Computed properties of Ba2CoS2Br2 (I4/mmm)

The starting structure is that of Ba2CuS2Cl2 (I4/mmm), with Cu replaced by Co and Cl replaced by Br.

How was it computed?
Structure relaxed by PBE in the program VASP. Also run on that structure: r2SCAN (GPAW). Relaxed separately: revPBE (GPAW).

Computing times, on virtual CPUs of a shared server
Method | k-points | One run
PBE (VASP) | 8×8×8 | not given
revPBE (GPAW) | 8×8×8 | 11 min on 8 CPUs
r2SCAN (GPAW) | 8×8×8 | 38 min on 8 CPUs
One run is the wall time to compute the 7-atom cell from scratch, at fixed geometry with those k-points, plus any analysis of its bands, orbitals and charges, which differs between methods.

The density of states is a broadened average over interpolated bands, and can be 20% or more from the value at the Fermi level itself. The formation energy's elemental references include the Br2 molecule and the S8 molecule. The spins were started parallel.

Where are the atoms?
The crystal is tetragonal (I4/mmm). Its primitive cell in fractional coordinates:
a, b, c = 4.648, 4.648, 9.635 Å; α, β, γ = 103.96°, 76.04°, 90°
S 0 0.5 0
S 0.5 0 0
Co 0 0 0
Br 0.1867 0.8133 0.6265
Br 0.8133 0.1867 0.3735
Ba 0.6212 0.3788 0.7576
Ba 0.3788 0.6212 0.2424

What does the calculation predict?
Formation energy (eV/atom): PBE gives −1.547, revPBE gives −1.480
Spin moment per atom (μB): PBE gives 0.32, r2SCAN gives 0.32, revPBE gives 0.32
Volume per atom (Å³): PBE gives 27.95, revPBE gives 29.10
Density of states within 0.4 eV of E_F (states/eV per atom): PBE gives 0.57, r2SCAN gives 0.25, revPBE gives 0.54

It has no band gap in PBE, and the states at the Fermi level are mainly Co d. With 11×11×11 k-points in place of 8×8×8, PBE gives a spin moment per atom of 0.28 μB.

What is known of its stability?
In PBE an antiparallel order lies 37 meV per Co atom lower.